Relaxed structures: Cr3C2

The amount of P in Cr3C2 was varied, by putting it in place of one C atom (7-fold site) in cells of 40 and 20 atoms. In each cell the atoms and the lattice relaxed.

Cr3C2 (Pnma), relaxed in PBE:
{"group": "Pnma", "cell": {"a": 5.48, "b": 2.788, "c": 11.464}, "sites": [["C", "4c", 0.0981, 0.75, 0.7971], ["C", "4c", 0.2382, 0.75, 0.0484], ["Cr", "4c", 0.0157, 0.75, 0.5965], ["Cr", "4c", 0.1322, 0.25, 0.9314], ["Cr", "4c", 0.1869, 0.75, 0.2262]]}

P substituting for C (7-fold site) in Cr3C2 (Pnma), 12.5% P, relaxed in PBE:
20
Lattice="0 -2.7778 0 -5.6785 0 -0.021 -0.0451 0 -11.6098" pbc="T T T"
C -4.323 -0.694 -11.026
Cr -0.653 -0.694 -10.565
Cr -2.999 -2.083 -10.433
C -0.424 -2.083 -9.056
Cr -4.513 -0.694 -8.93
Cr -1.783 -0.694 -8.398
C -3.295 -2.083 -8.189
Cr -0.148 -2.083 -6.921
Cr -3.601 -0.694 -6.623
C -1.523 -0.694 -6.346
C -4.243 -2.083 -5.326
Cr -2.167 -2.083 -5.001
Cr -5.634 -0.694 -4.826
C -2.413 -0.694 -3.443
Cr -4.045 -2.083 -3.281
Cr -0.967 -2.083 -2.813
C -5.152 -0.694 -2.358
Cr -3.019 -0.694 -1.418
Cr -4.901 -2.083 -0.771
P -1.432 -2.083 -0.583
